Relaxed structures: CaMg2

Films of CaMg2 with (10-10) faces were cut to different thicknesses. Each has the bulk's composition, and bare surfaces. The in-plane lattice was held at the bulk's, and all atoms relaxed.

The (10-10) surface of CaMg2 (P63/mmc), 5.4 Å film, relaxed in PBEsol (VASP):
12
Lattice="6.2288 0 0 0 9.8627 0 0 0 16.6437" pbc="T T F"
Mg 3.114 2.466 6.431
Ca 0 0.558 6.619
Ca 0 4.373 6.619
Mg 1.497 7.397 7.572
Mg 4.732 7.397 7.572
Mg 3.114 0 8.322
Mg 3.114 4.931 8.322
Mg 1.497 2.466 9.072
Mg 4.732 2.466 9.072
Ca 0 5.49 10.025
Ca 0 9.304 10.025
Mg 3.114 7.397 10.212

The (10-10) surface of CaMg2 (P63/mmc), 10.8 Å film, relaxed in PBEsol (VASP):
24
Lattice="6.2288 0 0 0 9.8627 0 0 0 22.0194" pbc="T T F"
Mg 3.114 2.466 6.472
Ca 0 0.594 6.645
Ca 0 4.338 6.645
Mg 1.525 7.397 7.471
Mg 4.704 7.397 7.471
Mg 3.114 4.939 8.325
Mg 3.114 9.855 8.325
Mg 1.526 2.466 9.207
Mg 4.702 2.466 9.207
Ca 0 5.539 10.141
Ca 0 9.255 10.141
Mg 3.114 7.397 10.178
Mg 0 2.466 11.841
Ca 3.114 0.608 11.879
Ca 3.114 4.323 11.879
Mg 1.588 7.397 12.812
Mg 4.641 7.397 12.812
Mg 0 0.008 13.695
Mg 0 4.923 13.695
Mg 1.589 2.466 14.549
Mg 4.639 2.466 14.549
Ca 3.114 5.525 15.374
Ca 3.114 9.269 15.374
Mg 0 7.397 15.548

The (10-10) surface of CaMg2 (P63/mmc), 16.1 Å film, relaxed in PBEsol (VASP):
36
Lattice="6.2288 0 0 0 9.8627 0 0 0 27.3952" pbc="T T F"
Mg 3.114 2.466 6.437
Ca 0 0.6 6.604
Ca 0 4.331 6.604
Mg 1.517 7.397 7.459
Mg 4.711 7.397 7.459
Mg 3.114 4.935 8.314
Mg 3.114 9.859 8.314
Mg 1.526 2.466 9.203
Mg 4.703 2.466 9.203
Ca 0 5.533 10.108
Ca 0 9.261 10.108
Mg 3.114 7.397 10.162
Ca 3.114 0.615 11.886
Mg 0 2.466 11.861
Ca 3.114 4.317 11.886
Mg 1.578 7.397 12.791
Mg 4.651 7.397 12.791
Mg 0 0 13.698
Mg 0 4.931 13.698
Mg 1.578 2.466 14.604
Mg 4.651 2.466 14.604
Ca 3.114 5.546 15.509
Mg 0 7.397 15.534
Ca 3.114 9.248 15.509
Mg 3.114 2.466 17.233
Ca 0 0.602 17.287
Ca 0 4.329 17.287
Mg 1.526 7.397 18.192
Mg 4.703 7.397 18.192
Mg 3.114 0.004 19.081
Mg 3.114 4.928 19.081
Mg 1.517 2.466 19.937
Mg 4.711 2.466 19.937
Ca 0 5.532 20.791
Ca 0 9.263 20.791
Mg 3.114 7.397 20.958
